Relaxed structures: Sn7Ge6Si3

In Sn7Ge6Si3, one Sn atom in 14 (site 1 of 7) was replaced by In or Pb. All runs used one cell of 32 atoms, in which the atoms and the lattice relaxed.

Sn7Ge6Si3 (Pm), relaxed in HSE06:
{"group": "Pm", "cell": {"a": 5.964, "b": 4.239, "c": 17.223, "beta": 90.04}, "sites": [["Ge", "1a", 0.2632, 0, 0.0965], ["Ge", "1a", 0.2675, 0, 0.6479], ["Ge", "1a", 0.5084, 0, 0.766], ["Ge", "1b", 0.0043, 0.5, 0.8723], ["Ge", "1b", 0.7233, 0.5, 0.9808], ["Ge", "1b", 0.7627, 0.5, 0.5171], ["Si", "1a", 0.2394, 0, 0.8746], ["Si", "1a", 0.4963, 0, 0.9815], ["Si", "1b", 0.7375, 0.5, 0.7647], ["Sn", "1a", 0.2661, 0, 0.3781], ["Sn", "1a", 0.4742, 0, 0.2317], ["Sn", "1a", 0.5075, 0, 0.5185], ["Sn", "1b", 0.003, 0.5, 0.1005], ["Sn", "1b", 0.0053, 0.5, 0.645], ["Sn", "1b", 0.7653, 0.5, 0.2402], ["Sn", "1b", 0.976, 0.5, 0.3845]]}

In substituting for Sn (site 1 of 7) in Sn7Ge6Si3 (Pm), 1 in 14, relaxed in r2SCAN:
32
Lattice="6.0027 -4.189 -0.0011 -6.0027 -4.189 0.0011 0.0031 4.189 -17.2624" pbc="T T T"
Ge -1.66 -2.095 -16.92
Si -3.025 -0.001 -16.921
Si 2.977 0.001 -16.922
Ge -1.662 2.095 -16.893
Ge 0.018 -2.095 -15.055
Si -4.571 0.008 -15.084
Si 1.431 -0.008 -15.085
Ge 0.031 2.095 -15.035
Si -1.572 -2.095 -13.206
Ge -2.942 -0.017 -13.227
Ge 3.061 0.017 -13.228
Si -1.574 2.095 -13.191
Ge 1.622 -4.157 -11.214
In 0.022 -2.095 -11.166
Ge 1.622 -0.032 -11.214
Sn 0.079 2.095 -11.15
Ge 4.581 -2.095 -8.972
Sn -2.947 -0.03 -8.994
Sn 3.056 0.03 -8.995
Ge -1.369 -2.095 -8.947
Sn -0.166 -6.284 -6.674
Sn -0.211 -2.095 -6.624
Sn 1.622 -4.168 -6.547
Sn 1.622 -0.021 -6.547
Sn -1.381 -6.284 -4.156
Sn -1.397 -2.095 -4.103
Sn -3.196 -4.195 -3.987
Sn 2.807 -4.183 -3.988
Sn 0.005 -6.284 -1.718
Sn 0.01 -2.095 -1.683
Ge -4.42 -4.188 -1.637
Ge 1.582 -4.19 -1.638

In substituting for Sn (site 1 of 7) in Sn7Ge6Si3 (Pm), 1 in 14, relaxed in PBEsol:
32
Lattice="5.9875 -4.1747 -0.0002 -5.9875 -4.1747 0.0002 0.0007 4.1747 -17.2089" pbc="T T T"
Ge -1.663 -2.087 -16.859
Si -3.015 -0.001 -16.855
Si 2.973 0.001 -16.856
Ge -1.665 2.087 -16.826
Ge 0.025 -2.087 -15.01
Si -4.568 0.008 -15.036
Si 1.42 -0.008 -15.037
Ge 0.039 2.087 -14.985
Si -1.575 -2.087 -13.175
Ge -2.931 -0.015 -13.197
Ge 3.056 0.015 -13.197
Si -1.576 2.087 -13.155
Ge 1.614 -4.136 -11.186
Ge 1.614 -0.039 -11.186
In 0.015 -2.087 -11.148
Sn 0.078 2.087 -11.127
Ge 4.567 -2.087 -8.956
Sn -2.946 -0.031 -8.97
Sn 3.041 0.031 -8.971
Ge -1.361 -2.087 -8.931
Sn -0.166 -6.262 -6.662
Sn -0.22 -2.087 -6.603
Sn 1.623 -4.15 -6.526
Sn 1.623 -0.024 -6.526
Sn -1.368 -6.262 -4.146
Sn -1.39 -2.087 -4.083
Sn -3.194 -4.184 -3.969
Sn 2.793 -4.166 -3.97
Sn 0 -6.262 -1.707
Sn 0.007 -2.087 -1.664
Ge -4.407 -4.173 -1.62
Ge 1.58 -4.176 -1.62

In substituting for Sn (site 1 of 7) in Sn7Ge6Si3 (Pm), 1 in 14, relaxed in r2SCAN+rVV10:
32
Lattice="5.9802 -4.1683 -0.0012 -5.9802 -4.1683 0.0012 0.0036 4.1683 -17.1985" pbc="T T T"
Ge -1.654 -2.084 -16.857
Si -3.012 -0.001 -16.855
Si 2.968 0.001 -16.856
Ge -1.657 2.084 -16.827
Ge 0.019 -2.084 -15
Si -4.557 0.008 -15.026
Si 1.423 -0.008 -15.028
Ge 0.033 2.084 -14.978
Si -1.569 -2.084 -13.159
Ge -2.931 -0.016 -13.179
Ge 3.049 0.016 -13.18
Si -1.57 2.084 -13.142
Ge 1.618 -4.134 -11.171
Ge 1.618 -0.034 -11.171
In 0.021 -2.084 -11.129
Sn 0.08 2.084 -11.111
Sn -2.935 -0.03 -8.963
Sn 3.045 0.03 -8.964
Ge -1.357 -2.084 -8.916
Ge 4.568 -2.084 -8.943
Sn -0.166 -6.252 -6.652
Sn -0.216 -2.084 -6.596
Sn 1.621 -4.145 -6.528
Sn 1.621 -0.023 -6.528
Sn -1.371 -6.252 -4.143
Sn -1.39 -2.084 -4.084
Sn -3.19 -4.176 -3.972
Sn 2.791 -4.161 -3.973
Sn 0.002 -6.252 -1.711
Sn 0.008 -2.084 -1.672
Ge -4.402 -4.167 -1.629
Ge 1.578 -4.169 -1.63

In substituting for Sn (site 1 of 7) in Sn7Ge6Si3 (Pm), 1 in 14, relaxed in HSE06:
32
Lattice="5.9694 -4.2152 0.0007 -5.9694 -4.2152 -0.0007 -0.0021 4.2152 -17.2598" pbc="T T T"
Ge -1.652 -2.108 -16.937
Si -3.017 -0.001 -16.934
Si 2.952 0.001 -16.933
Ge -1.654 2.108 -16.906
Ge 0.008 -2.108 -15.06
Si -4.547 0.008 -15.088
Si 1.422 -0.008 -15.087
Ge 0.023 2.108 -15.036
Si -1.56 -2.108 -13.197
Ge -2.933 -0.016 -13.219
Ge 3.036 0.016 -13.218
Si -1.565 2.108 -13.18
Ge 1.608 -4.187 -11.192
Ge 1.608 -0.028 -11.192
In 0.015 -2.108 -11.145
Sn 0.071 2.108 -11.134
Sn -2.937 -0.027 -8.968
Sn 3.032 0.027 -8.967
Ge -1.367 -2.108 -8.92
Ge 4.552 -2.108 -8.949
Sn -0.148 -6.323 -6.664
Sn -0.194 -2.108 -6.609
Sn 1.598 -4.196 -6.537
Sn 1.598 -0.019 -6.537
Sn -1.383 -6.323 -4.17
Sn -1.399 -2.108 -4.113
Sn -3.164 -4.222 -4.004
Sn 2.805 -4.209 -4.003
Sn 0.003 -6.323 -1.746
Ge -4.397 -4.214 -1.664
Ge 1.572 -4.216 -1.663
Sn 0.008 -2.108 -1.707

Pb substituting for Sn (site 1 of 7) in Sn7Ge6Si3 (Pm), 1 in 14, relaxed in r2SCAN:
32
Lattice="5.9645 -4.2592 0.0027 -5.9645 -4.2592 -0.0027 -0.0076 4.2592 -17.2432" pbc="T T T"
Ge -1.673 -2.13 -16.917
Si -3.005 -0.001 -16.919
Si 2.96 0.001 -16.916
Ge -1.673 2.13 -16.896
Ge 0.027 -2.13 -15.067
Si -4.557 0.001 -15.089
Si 1.407 -0.001 -15.087
Ge 0.024 2.13 -15.044
Si -1.603 -2.13 -13.259
Ge -2.929 -0.002 -13.238
Ge 3.035 0.002 -13.236
Si -1.581 2.13 -13.205
Ge 1.628 -4.296 -11.188
Ge 1.628 0.037 -11.188
Pb 0.029 -2.13 -11.14
Sn 0.033 2.13 -11.14
Ge -1.432 -2.13 -8.866
Ge 4.551 -2.13 -8.928
Sn -2.936 0.001 -8.94
Sn 3.029 -0.001 -8.937
Sn -0.146 -6.389 -6.639
Sn -0.155 -2.13 -6.592
Sn 1.582 -4.255 -6.512
Sn 1.582 -0.004 -6.512
Sn -1.401 -6.389 -4.141
Sn -1.409 -2.13 -4.103
Sn -3.142 -4.262 -3.982
Sn 2.822 -4.256 -3.979
Sn 0.019 -6.389 -1.726
Sn 0.021 -2.13 -1.7
Ge -4.399 -4.259 -1.648
Ge 1.565 -4.259 -1.646

Pb substituting for Sn (site 1 of 7) in Sn7Ge6Si3 (Pm), 1 in 14, relaxed in PBEsol:
32
Lattice="5.9387 -4.2503 0.0027 -5.9387 -4.2503 -0.0027 -0.0076 4.2503 -17.1909" pbc="T T T"
Ge -1.674 -2.125 -16.855
Si -2.987 -0.001 -16.854
Si 2.952 0.001 -16.851
Ge -1.674 2.125 -16.833
Ge 0.041 -2.125 -15.025
Si -4.547 0 -15.044
Si 1.392 0 -15.041
Ge 0.037 2.125 -15
Si -1.601 -2.125 -13.233
Ge -2.911 -0.002 -13.211
Ge 3.028 0.002 -13.208
Si -1.58 2.125 -13.177
Ge 1.62 -4.287 -11.164
Ge 1.62 0.037 -11.164
Pb 0.026 -2.125 -11.121
Sn 0.031 2.125 -11.122
Ge 4.531 -2.125 -8.911
Sn -2.93 0.001 -8.914
Sn 3.009 -0.001 -8.911
Ge -1.426 -2.125 -8.848
Sn -0.146 -6.375 -6.625
Sn -0.156 -2.125 -6.575
Sn 1.581 -4.246 -6.484
Sn 1.581 -0.005 -6.484
Sn -1.389 -6.375 -4.13
Sn -1.398 -2.125 -4.088
Sn -3.13 -4.254 -3.959
Sn 2.809 -4.247 -3.956
Sn 0.016 -6.375 -1.712
Sn 0.019 -2.125 -1.684
Ge -4.381 -4.25 -1.63
Ge 1.558 -4.25 -1.627

Pb substituting for Sn (site 1 of 7) in Sn7Ge6Si3 (Pm), 1 in 14, relaxed in r2SCAN+rVV10:
32
Lattice="5.934 -4.2408 0.0027 -5.934 -4.2408 -0.0027 -0.0077 4.2408 -17.1839" pbc="T T T"
Ge -1.666 -2.12 -16.857
Si -2.987 -0.001 -16.857
Si 2.947 0.001 -16.854
Ge -1.666 2.12 -16.835
Ge 0.029 -2.12 -15.016
Si -4.539 0.001 -15.037
Si 1.395 -0.001 -15.034
Ge 0.026 2.12 -14.992
Si -1.597 -2.12 -13.214
Ge -2.914 -0.001 -13.195
Ge 3.02 0.001 -13.192
Si -1.576 2.12 -13.161
Ge 1.62 -4.277 -11.152
Ge 1.62 0.037 -11.152
Pb 0.028 -2.12 -11.104
Sn 0.032 2.12 -11.105
Ge 4.529 -2.12 -8.9
Sn -2.923 0.001 -8.911
Sn 3.011 -0.001 -8.908
Ge -1.423 -2.12 -8.839
Sn -0.147 -6.361 -6.619
Sn -0.156 -2.12 -6.571
Sn 1.579 -4.237 -6.488
Sn 1.579 -0.004 -6.488
Sn -1.39 -6.361 -4.129
Sn -1.398 -2.12 -4.089
Sn -3.129 -4.244 -3.965
Sn 2.805 -4.238 -3.962
Sn 0.018 -6.361 -1.719
Sn 0.02 -2.12 -1.692
Ge -4.375 -4.241 -1.639
Ge 1.559 -4.241 -1.636

Pb substituting for Sn (site 1 of 7) in Sn7Ge6Si3 (Pm), 1 in 14, relaxed in HSE06:
32
Lattice="5.977 -4.2473 0.0027 -5.977 -4.2473 -0.0027 -0.0075 4.2473 -17.2515" pbc="T T T"
Ge -1.666 -2.124 -16.938
Si -3.021 0 -16.939
Si 2.956 0 -16.936
Ge -1.665 2.124 -16.917
Ge 0.021 -2.124 -15.075
Si -4.556 0.001 -15.099
Si 1.42 -0.001 -15.097
Ge 0.018 2.124 -15.052
Si -1.59 -2.124 -13.246
Ge -2.944 -0.001 -13.234
Ge 3.033 0.001 -13.231
Si -1.572 2.124 -13.199
Ge 1.628 -4.282 -11.178
Ge 1.628 0.035 -11.178
Pb 0.026 -2.124 -11.126
Sn 0.029 2.124 -11.131
Ge -1.436 -2.124 -8.861
Ge 4.558 -2.124 -8.922
Sn -2.945 0.001 -8.931
Sn 3.032 -0.001 -8.929
Sn -0.143 -6.371 -6.639
Sn -0.15 -2.124 -6.59
Sn 1.582 -4.244 -6.513
Sn 1.582 -0.003 -6.513
Sn -1.407 -6.371 -4.154
Sn -1.414 -2.124 -4.114
Sn -3.145 -4.25 -3.996
Sn 2.832 -4.245 -3.993
Sn 0.016 -6.371 -1.747
Ge -4.409 -4.247 -1.668
Ge 1.568 -4.248 -1.666
Sn 0.019 -2.124 -1.72
